Relaxed structures: CdHg2Te3

The amount of Bi in CdHg2Te3 was varied, by putting it in place of one Te atom (2-fold site) in cells of 24 and 12 atoms. In each cell the atoms and the lattice relaxed.

Bi substituting for Te (2-fold site) in CdHg2Te3 (C2), 8.33% Bi, relaxed in PBEsol (GPAW):
24
Lattice="7.7397 4.5458 0.0326 -7.7397 4.5458 -0.0326 -0.3435 4.5458 10.2026" pbc="T T T"
Te 0.011 2.023 0.006
Bi -3.87 4.195 -0.016
Te 3.87 4.307 0.016
Hg 1.343 3.712 1.696
Hg -2.63 6.037 1.688
Hg 5.245 5.992 1.699
Hg 1.381 8.225 1.681
Te -5.758 5.727 3.38
Te 1.959 5.718 3.447
Te -1.857 8.034 3.425
Te -1.921 3.433 3.462
Cd -0.172 6.387 5.101
Cd -4.011 8.662 5.07
Cd 3.668 8.662 5.133
Cd -0.172 10.906 5.101
Te -6.162 7.978 6.708
Te -2.303 5.718 6.756
Te 1.514 8.034 6.777
Te -2.326 10.273 6.79
Hg 2.287 6.037 8.515
Hg -1.725 8.225 8.522
Hg 6.053 8.258 8.539
Hg 2.151 10.537 8.536
Te -0.355 11.114 10.197

Bi substituting for Te (2-fold site) in CdHg2Te3 (C2), 16.7% Bi, relaxed in PBEsol (GPAW):
12
Lattice="0 4.4129 0 -7.7632 0 -0.0421 3.5495 -2.2064 10.3451" pbc="T T T"
Te 0 1.909 0
Bi -3.882 4.009 -0.021
Hg -2.581 1.451 1.699
Hg -6.38 3.585 1.654
Te -5.778 1.149 3.473
Te -1.837 3.46 3.472
Cd -4.006 -0.469 5.148
Cd -0.207 1.738 5.155
Te 1.565 -1.057 6.83
Te -2.376 1.254 6.831
Hg -1.633 -0.756 8.604
Hg 2.166 1.379 8.649
